Magnetic moments of YReMn11 (Imm2)

The starting structure is that of YReFe11 (Imm2), with Fe replaced by Mn.

Method
VASP relaxed the atoms and the lattice in PBE, with PBE PAW potentials (Mn_pv, Y_sv, Re), a 520 eV cutoff, Gaussian smearing of 0.1 eV and 6×6×6 k-points along the computed cell's own vectors. The spins are collinear and spin–orbit coupling is left out, so no moment has an orbital part. An atom's moment is the part within a sphere round it, so the atoms' moments needn't add up to the cell's. In a test, such moments on V to Ni lay typically 0.2 to 0.4 μB from measured ordered moments. In a test, a search of spin orders like the one below ended with antiparallel spins for three in four known antiferromagnets, and with parallel ones for seven in eight ferromagnets.

Computing times, on virtual CPUs of a shared Intel Xeon server
Method | k-points | Work | Runs | Total CPU time
PBE (VASP) | 6×6×6 | 1 cell of 13 atoms, relaxed | 7 | 120 h
A total includes any relaxation, mostly from another method's geometry, and further runs for band edges, spin states, other properties or references, whose cells and meshes can differ.

The PBE formation energy is against the pure elements, each relaxed by the same method, and has no fitted corrections. In a test on known compounds, such values lay typically 0.05 eV per atom from measured enthalpies, and over 0.18 in one case of ten. It doesn't show whether the crystal is stable against other compounds.

Structure
The crystal is orthorhombic (Imm2). Its 13-atom cell in POSCAR format:
YReMn11
1.0
-2.3087 4.2041 4.2591
2.3087 -4.2041 4.2591
2.3087 4.2041 -4.2591
Mn Y Re
11 1 1
Direct
0.2274 0.7274 0.5
0.7761 0.2761 0.5
0.7797 0.4989 0.2807
0.2182 0.4989 0.7193
0.4986 0.4979 0.4946
0.4986 0.004 0.0008
0.0033 0.4979 0.9992
0.0033 0.004 0.5054
0.3586 0.3586 0
0.3638 0.9992 0.3646
0.6346 0.9992 0.6354
0.0019 0.0019 0
0.636 0.636 0

Spin moments in μB, in the same order of atoms:
PBE: −1.76 −1.72 2.19 2.19 0.33 0.33 0.33 0.33 1.19 −1.33 −1.33 0.00 0.03

Results
Net spin moment of the 13-atom cell: PBE gives 0.78 μB
Formation energy: PBE gives −0.022 eV/atom
Volume: PBE gives 12.72 Å³ per atom

In PBE the state given has antiparallel spins that don't cancel, and no gap or one of under 0.1 eV. Its spins started with sizes of 4 μB on Mn. The crystal was first relaxed from a start with parallel spins, and one other pattern of signs was then tried at that geometry. The first state is the one given. The other had antiparallel spins that cancel, and lay 11 meV per atom of Mn above it. An order that wasn't tried may lie lower. The relaxation kept the symmetry of the atoms and their starting spins. Any distortions of under 0.02 Å were then averaged out.